Orthorhombic CaCoZnIn3 from first principles

The starting structure is that of SrPtIn4 (Cmcm), with Pt replaced by Co, the In on one of its sites replaced by Zn, and Sr replaced by Ca.

Method
VASP relaxed the atoms and the lattice in PBE, with PBE PAW potentials (Ca_pv, Co, Zn, In_d), a 520 eV cutoff, Gaussian smearing of 0.1 eV and 6×4×6 k-points along the computed cell's own vectors. The spins are collinear and spin–orbit coupling is left out, so no moment has an orbital part. An atom's moment is the part within a sphere round it, so the atoms' moments needn't add up to the cell's.

Computing times, on virtual CPUs of a shared server
Method | k-points | Work | Runs | Total CPU time
PBE (VASP) | 6×4×6 | 1 cell of 12 atoms, relaxed | 7 | 19 h
A total includes any relaxation, mostly from another method's geometry, and further runs for band edges, spin states, other properties or references, whose cells and meshes can differ.

The PBE formation energy is against the pure elements, each relaxed by the same method, and has no fitted corrections. In a test on known compounds, such values lay typically 0.05 eV per atom from measured enthalpies, and over 0.18 in one case of ten. It doesn't show whether the crystal is stable against other compounds.

Results
Property | Method and value
Net spin moment of the 12-atom cell | PBE gives 0.00 μB
Formation energy | PBE gives −0.155 eV/atom
Volume | PBE gives 21.67 Å³ per atom

In PBE the state given has no atom with a moment of 0.1 μB or more, and no gap or one of under 0.1 eV. Its spins started with sizes of 2.5 μB on Co. The crystal was first relaxed from a start with parallel spins, and two other patterns of signs were then tried at that geometry. Both ended with much the same moments as the first. An order that wasn't tried may lie lower. The relaxation kept the symmetry of the atoms and their starting spins. Any distortions of under 0.02 Å were then averaged out.

Structure
The crystal is orthorhombic, Cmcm (No. 63), with a = 4.314 Å, b = 16.616 Å, c = 7.255 Å. These and the sites are of the conventional cell, and the computed one has 12 atoms.

Element | Site | Position | Spin moment in PBE (μB)
Ca | 4c | 0, 0.1216, 1/4 | 0.00
Co | 4c | 0, 0.2251, 3/4 | 0.00
Zn | 4c | 0, 0.0776, 3/4 | 0.00
In | 8f | 0, 0.3140, 0.0482 | 0.00
In | 4b | 0, 1/2, 0 | 0.00